Computed properties of Ta2Hf3VN6 (P3m1)

This crystal was modelled from Ta2Nb3VN6 (P3m1; itself made from TaN by substitution) by replacing Nb by Hf.

Method
Structure relaxed by r2SCAN in the program VASP. Relaxed separately: the machine-learned potential PET-OMat-S.

Computing times, on virtual CPUs of a shared server
Method | k-points | One run
r2SCAN (VASP) | 12×12×2 | not given
r2SCAN (GPAW) | 12×12×2 | 8.4 min on 8 CPUs
rSCAN (GPAW) | 12×12×2 | 12 min on 8 CPUs
PET-OMat-S | n/a | under 1 s on 1 CPU
One run is the wall time to compute the 12-atom cell from scratch, at fixed geometry with those k-points, plus any analysis of its bands, orbitals and charges, which differs between methods.

The properties listed below are for a state without spin. A further run found that under PBEsol a magnetic state lies lower, so the missing moment comes from the set-up and isn't that functional's prediction. The density of states is a broadened average over interpolated bands, and can be 20% or more from the value at the Fermi level itself.

Structure
The crystal is trigonal (P3m1). Its primitive cell in fractional coordinates:
a, b, c = 3.006, 3.006, 16.925 Å; α, β, γ = 90°, 90°, 120°
N 0.6667 0.3333 0.2527
N 0.3333 0.6667 0.0796
N 0.6667 0.3333 0.5918
N 0.3333 0.6667 0.4228
N 0.6667 0.3333 0.9107
N 0.3333 0.6667 0.7418
V 0 0 0.6677
Hf 0 0 0.9955
Hf 0 0 0.1659
Hf 0 0 0.8254
Ta 0 0 0.3372
Ta 0 0 0.509

Properties
Property | r2SCAN | PET-OMat-S
Formation energy (eV/atom) | −1.289 | −1.156
Volume per atom (Å³) | 11.04 | 11.25
Bulk modulus (GPa) | n/a | 257
Density of states within 0.4 eV of E_F (states/eV per atom) | 0.48 | n/a

It has no band gap in r2SCAN, and the states at the Fermi level are mainly V d, Hf d and Ta d.

Stability
At 0 K, PET-OMat-S finds it unstable, with imaginary vibration in a supercell of 48 atoms (down to 125i cm⁻¹).